Crystal record: Ru6CoAu (Pm-3)

This crystal was modelled from Ru6CoAg (Pm-3; itself made from Mo3Pt by substitution) by replacing Ag by Cu, then replacing Cu by Au.

VASP relaxed the cell in r2SCAN, with PBE PAW potentials (Co, Ru_pv, Au), a 500 eV cutoff, Gaussian smearing of 0.1 eV. A copy was also relaxed with PBEsol (VASP).

Computing times, on virtual CPUs of a shared AMD EPYC server
Method | k-points | One run
r2SCAN (VASP) | 8×8×8 | not given
PBEsol (VASP) | 8×8×8 | not given
r2SCAN-L (VASP) | 8×8×8 | not given
LAK (VASP) | 8×8×8 | not given
PBEsol+DMFT (w2dynamics) | 10×10×10 | 13 min on 8 CPUs
One run is the wall time to compute the 8-atom cell from scratch, at fixed geometry with those k-points, plus any analysis of its bands, orbitals and charges, which differs between methods. DMFT's k-points and times are for primitive cells, which can have fewer atoms, and one run covers its bands and all the iterations of its loop.

A machine-learned potential finds that this structure, once disturbed, distorts and gains at least 174 meV per atom. r2SCAN tends to overstate a metal's moments. Optical values are for the mean permittivity over polarisations, from direct transitions, broadened by 0.1 eV or more, and lack excitons, local fields and phonons. They have a k-mesh of their own (12×12×12), which can leave them a few per cent off. Free electrons have Gaussian fillings of 0.2 eV here, and an assumed damping of 0.1 eV. In tests on known metals, the reflectance of orange or red light was typically 5 points off, but up to 30 in coloured ones such as copper and gold. Bulk Ru6CoAu was computed with parallel spins. At its relaxed geometry under PBEsol, one antiparallel start ends about 75 meV per magnetic atom higher, and no other order was tried. That test may not hold for r2SCAN, which finds much larger moments.

The crystal is cubic (Pm-3). Its primitive cell in fractional coordinates:
a, b, c = 4.834, 4.834, 4.834 Å; α, β, γ = 90°, 90°, 90°
Co 0 0 0
Ru 0.243 0 0.5
Ru 0.757 0 0.5
Ru 0 0.5 0.243
Ru 0 0.5 0.757
Ru 0.5 0.757 0
Ru 0.5 0.243 0
Au 0.5 0.5 0.5

At 0 K, the machine-learned potential SevenNet-l3i5 finds it unstable, with imaginary vibration at the zone centre (down to 68i cm⁻¹). In r2SCAN it is unstable against its elements.

Method | Formation energy (eV/atom) | Spin moment per atom (μB) | Volume per atom (Å³) | Reflectance at 589 nm (%)
r2SCAN | 0.543 | 0.28 | 14.12 | 68.2
PBEsol | 0.546 | 0.16 | 13.79 | 71.3

It has no band gap in r2SCAN, and the states at the Fermi level are mainly Ru d. With 11×11×11 k-points in place of 8×8×8, r2SCAN gives a spin moment per atom of 0.31 μB. LAK in the program VASP disagrees on the spin moment per atom, giving 1.45 μB. The machine-learned potential SevenNet-l3i5 disagrees on the formation energy, giving 0.323 eV/atom. Dynamical mean-field theory (PBEsol+DMFT in w2dynamics; U = 7.3 eV and J = 0.88 eV on Co d; U = 4.7 eV and J = 0.62 eV on Ru d) describes the paramagnet at 600 K. Such results depend on U and J. The paramagnet is a Fermi liquid. It has a mass enhancement of 1.5 and unscreened d moments of up to 0.7 μB.